Relaxed structures: Al2SbAs

A uniaxial stress strained Al2SbAs along [110]. Positive strain is tensile. Indices refer to the conventional cell of the ordered crystal (P4/mmm). On the cubic axes of the simpler crystal in which Sb and As aren't told apart, [110] is of the type <100>. The atoms and the rest of the lattice relaxed, so that the only stress is the imposed one.

Al2SbAs (P4/mmm), relaxed in PBEsol (our DFT code):
{"group": "P4/mmm", "cell": {"a": 3.89, "c": 5.48}, "sites": [["Al", "1a", 0, 0, 0], ["Al", "1d", 0.5, 0.5, 0.5], ["As", "1c", 0.5, 0.5, 0], ["Sb", "1b", 0, 0, 0.5]]}

Al2SbAs (P4/mmm), relaxed in WC (Quantum ESPRESSO):
{"group": "P4/mmm", "cell": {"a": 3.897, "c": 5.496}, "sites": [["Al", "1a", 0, 0, 0], ["Al", "1d", 0.5, 0.5, 0.5], ["As", "1c", 0.5, 0.5, 0], ["Sb", "1b", 0, 0, 0.5]]}

Al2SbAs (P4/mmm), relaxed in TM (VASP):
{"group": "P4/mmm", "cell": {"a": 3.87, "c": 5.446}, "sites": [["Al", "1a", 0, 0, 0], ["Al", "1d", 0.5, 0.5, 0.5], ["As", "1c", 0.5, 0.5, 0], ["Sb", "1b", 0, 0, 0.5]]}

Al2SbAs (P4/mmm), relaxed in r2SCAN+SOC (our DFT code):
{"group": "P4/mmm", "cell": {"a": 3.913, "c": 5.489}, "sites": [["Al", "1a", 0, 0, 0], ["Al", "1d", 0.5, 0.5, 0.5], ["As", "1c", 0.5, 0.5, 0], ["Sb", "1b", 0, 0, 0.5]]}

Al2SbAs (P4/mmm), relaxed in HSE06 (our DFT code):
{"group": "P4/mmm", "cell": {"a": 3.879, "c": 5.536}, "sites": [["Al", "1a", 0, 0, 0], ["Al", "1d", 0.5, 0.5, 0.5], ["As", "1c", 0.5, 0.5, 0], ["Sb", "1b", 0, 0, 0.5]]}

Al2SbAs (P4/mmm), -1.2% uniaxial strain along [110], relaxed in r2SCAN (our DFT code):
{"group": "Cmmm", "cell": {"a": 5.469, "b": 5.552, "c": 5.503}, "sites": [["Al", "2a", 0, 0, 0], ["Al", "2c", 0, 0.5, 0.5], ["As", "2b", 0, 0.5, 0], ["Sb", "2d", 0, 0, 0.5]]}

Al2SbAs (P4/mmm), -1.2% uniaxial strain along [110], relaxed in PBEsol (our DFT code):
{"group": "Cmmm", "cell": {"a": 5.435, "b": 5.514, "c": 5.495}, "sites": [["Al", "2a", 0, 0, 0], ["Al", "2c", 0, 0.5, 0.5], ["As", "2b", 0, 0.5, 0], ["Sb", "2d", 0, 0, 0.5]]}

Al2SbAs (P4/mmm), -1.2% uniaxial strain along [110], relaxed in TM (VASP):
{"group": "Cmmm", "cell": {"a": 5.408, "b": 5.485, "c": 5.462}, "sites": [["Al", "2a", 0, 0, 0], ["Al", "2c", 0, 0.5, 0.5], ["As", "2b", 0, 0.5, 0], ["Sb", "2d", 0, 0, 0.5]]}

Al2SbAs (P4/mmm), -1.2% uniaxial strain along [110], relaxed in r2SCAN+SOC (our DFT code):
{"group": "Cmmm", "cell": {"a": 5.468, "b": 5.547, "c": 5.508}, "sites": [["Al", "2a", 0, 0, 0], ["Al", "2c", 0, 0.5, 0.5], ["As", "2b", 0, 0.5, 0], ["Sb", "2d", 0, 0, 0.5]]}

Al2SbAs (P4/mmm), -1.2% uniaxial strain along [110], relaxed in HSE06 (our DFT code):
{"group": "Cmmm", "cell": {"a": 5.42, "b": 5.499, "c": 5.547}, "sites": [["Al", "2a", 0, 0, 0], ["Al", "2c", 0, 0.5, 0.5], ["As", "2b", 0, 0.5, 0], ["Sb", "2d", 0, 0, 0.5]]}

Al2SbAs (P4/mmm), +1.2% uniaxial strain along [110], relaxed in r2SCAN (our DFT code):
{"group": "Cmmm", "cell": {"a": 5.515, "b": 5.601, "c": 5.474}, "sites": [["Al", "2a", 0, 0, 0], ["Al", "2c", 0, 0.5, 0.5], ["As", "2b", 0, 0.5, 0], ["Sb", "2d", 0, 0, 0.5]]}

Al2SbAs (P4/mmm), +1.2% uniaxial strain along [110], relaxed in PBEsol (our DFT code):
{"group": "Cmmm", "cell": {"a": 5.486, "b": 5.567, "c": 5.467}, "sites": [["Al", "2a", 0, 0, 0], ["Al", "2c", 0, 0.5, 0.5], ["As", "2b", 0, 0.5, 0], ["Sb", "2d", 0, 0, 0.5]]}

Al2SbAs (P4/mmm), +1.2% uniaxial strain along [110], relaxed in TM (VASP):
{"group": "Cmmm", "cell": {"a": 5.458, "b": 5.54, "c": 5.433}, "sites": [["Al", "2a", 0, 0, 0], ["Al", "2c", 0, 0.5, 0.5], ["As", "2b", 0, 0.5, 0], ["Sb", "2d", 0, 0, 0.5]]}

Al2SbAs (P4/mmm), +1.2% uniaxial strain along [110], relaxed in r2SCAN+SOC (our DFT code):
{"group": "Cmmm", "cell": {"a": 5.518, "b": 5.6, "c": 5.475}, "sites": [["Al", "2a", 0, 0, 0], ["Al", "2c", 0, 0.5, 0.5], ["As", "2b", 0, 0.5, 0], ["Sb", "2d", 0, 0, 0.5]]}

Al2SbAs (P4/mmm), +1.2% uniaxial strain along [110], relaxed in HSE06 (our DFT code):
{"group": "Cmmm", "cell": {"a": 5.473, "b": 5.551, "c": 5.525}, "sites": [["Al", "2a", 0, 0, 0], ["Al", "2c", 0, 0.5, 0.5], ["As", "2b", 0, 0.5, 0], ["Sb", "2d", 0, 0, 0.5]]}

Al2SbAs (P4/mmm), +2.4% uniaxial strain along [110], relaxed in r2SCAN (our DFT code):
{"group": "Cmmm", "cell": {"a": 5.501, "b": 5.668, "c": 5.463}, "sites": [["Al", "2a", 0, 0, 0], ["Al", "2c", 0, 0.5, 0.5], ["As", "2b", 0, 0.5, 0], ["Sb", "2d", 0, 0, 0.5]]}

Al2SbAs (P4/mmm), +2.4% uniaxial strain along [110], relaxed in PBEsol (our DFT code):
{"group": "Cmmm", "cell": {"a": 5.473, "b": 5.633, "c": 5.454}, "sites": [["Al", "2a", 0, 0, 0], ["Al", "2c", 0, 0.5, 0.5], ["As", "2b", 0, 0.5, 0], ["Sb", "2d", 0, 0, 0.5]]}

Al2SbAs (P4/mmm), +2.4% uniaxial strain along [110], relaxed in WC (Quantum ESPRESSO):
{"group": "Cmmm", "cell": {"a": 5.485, "b": 5.644, "c": 5.468}, "sites": [["Al", "2a", 0, 0, 0], ["Al", "2c", 0, 0.5, 0.5], ["As", "2b", 0, 0.5, 0], ["Sb", "2d", 0, 0, 0.5]]}

Al2SbAs (P4/mmm), +2.4% uniaxial strain along [110], relaxed in TM (VASP):
{"group": "Cmmm", "cell": {"a": 5.445, "b": 5.605, "c": 5.422}, "sites": [["Al", "2a", 0, 0, 0], ["Al", "2c", 0, 0.5, 0.5], ["As", "2b", 0, 0.5, 0], ["Sb", "2d", 0, 0, 0.5]]}

Al2SbAs (P4/mmm), +2.4% uniaxial strain along [110], relaxed in r2SCAN+SOC (our DFT code):
{"group": "Cmmm", "cell": {"a": 5.503, "b": 5.667, "c": 5.463}, "sites": [["Al", "2a", 0, 0, 0], ["Al", "2c", 0, 0.5, 0.5], ["As", "2b", 0, 0.5, 0], ["Sb", "2d", 0, 0, 0.5]]}

Al2SbAs (P4/mmm), +2.4% uniaxial strain along [110], relaxed in HSE06 (our DFT code):
{"group": "Cmmm", "cell": {"a": 5.457, "b": 5.617, "c": 5.512}, "sites": [["Al", "2a", 0, 0, 0], ["Al", "2c", 0, 0.5, 0.5], ["As", "2b", 0, 0.5, 0], ["Sb", "2d", 0, 0, 0.5]]}

Al2SbAs (P4/mmm), +2.4% uniaxial strain along [110], other dimensions held, relaxed in r2SCAN (our DFT code):
{"group": "Cmmm", "cell": {"a": 5.535, "b": 5.668, "c": 5.487}, "sites": [["Al", "2a", 0, 0, 0], ["Al", "2c", 0, 0.5, 0.5], ["As", "2b", 0, 0.5, 0], ["Sb", "2d", 0, 0, 0.5]]}

Al2SbAs (P4/mmm), +2.4% uniaxial strain along [110], other dimensions held, relaxed in PBEsol (our DFT code):
{"group": "Cmmm", "cell": {"a": 5.501, "b": 5.633, "c": 5.48}, "sites": [["Al", "2a", 0, 0, 0], ["Al", "2c", 0, 0.5, 0.5], ["As", "2b", 0, 0.5, 0], ["Sb", "2d", 0, 0, 0.5]]}

Al2SbAs (P4/mmm), +2.4% uniaxial strain along [110], other dimensions held, relaxed in TM (VASP):
{"group": "Cmmm", "cell": {"a": 5.474, "b": 5.605, "c": 5.446}, "sites": [["Al", "2a", 0, 0, 0], ["Al", "2c", 0, 0.5, 0.5], ["As", "2b", 0, 0.5, 0], ["Sb", "2d", 0, 0, 0.5]]}

Al2SbAs (P4/mmm), +2.4% uniaxial strain along [110], other dimensions held, relaxed in r2SCAN+SOC (our DFT code):
{"group": "Cmmm", "cell": {"a": 5.534, "b": 5.667, "c": 5.489}, "sites": [["Al", "2a", 0, 0, 0], ["Al", "2c", 0, 0.5, 0.5], ["As", "2b", 0, 0.5, 0], ["Sb", "2d", 0, 0, 0.5]]}

Al2SbAs (P4/mmm), +2.4% uniaxial strain along [110], other dimensions held, relaxed in HSE06 (our DFT code):
{"group": "Cmmm", "cell": {"a": 5.486, "b": 5.617, "c": 5.536}, "sites": [["Al", "2a", 0, 0, 0], ["Al", "2c", 0, 0.5, 0.5], ["As", "2b", 0, 0.5, 0], ["Sb", "2d", 0, 0, 0.5]]}
